Monoclinic BaMgBi2Sb2 from first principles

This crystal was modelled from BaCaBi2Sb2 (Cm; itself made from BaSb2 by substitution) by replacing Ca by Mg.

Method
Structure relaxed by PBE in the program VASP. Relaxed separately: the machine-learned potential PET-OMAD-S.

Computing times, on virtual CPUs of a shared server
Method | k-points | One run
PBE (VASP) | 10×10×4 | 2.8 min on 4 CPUs
r2SCAN+D3(BJ) (VASP) | 10×10×4 | 5.5 min on 4 CPUs
PET-OMAD-S | n/a | under 1 s on 1 CPU
One run is the wall time to compute the 6-atom cell from scratch, at fixed geometry with those k-points, plus any analysis of its bands, orbitals and charges, which differs between methods.

The density of states is a broadened average over interpolated bands, and can be 20% or more from the value at the Fermi level itself.

Structure
The crystal is monoclinic (Cm). Its primitive cell in extended XYZ format, in Å:
6
Lattice="5.2805 -2.1449 -0.7268 5.2805 2.1449 -0.7268 -2.4625 0 9.3839" pbc="T T T"
Mg 9.332 0 3.152
Sb 3.423 0 1.768
Sb 6.676 0 1.994
Ba 10.517 0 -1.343
Bi 1.455 0 5.842
Bi 4.685 0 6.231

Properties
Method | Formation energy (eV/atom) | Volume per atom (Å³) | Bulk modulus (GPa) | Density of states at E_F (states/eV per atom)
PBE | −0.286 | 34.15 | n/a | 0.42
PET-OMAD-S | −0.318 | 31.57 | 34 | n/a

It has no band gap in PBE, and the states at the Fermi level are mainly Bi p and Sb p.

Stability
At 0 K, PET-OMAD-S finds a vibration that is very soft or unstable.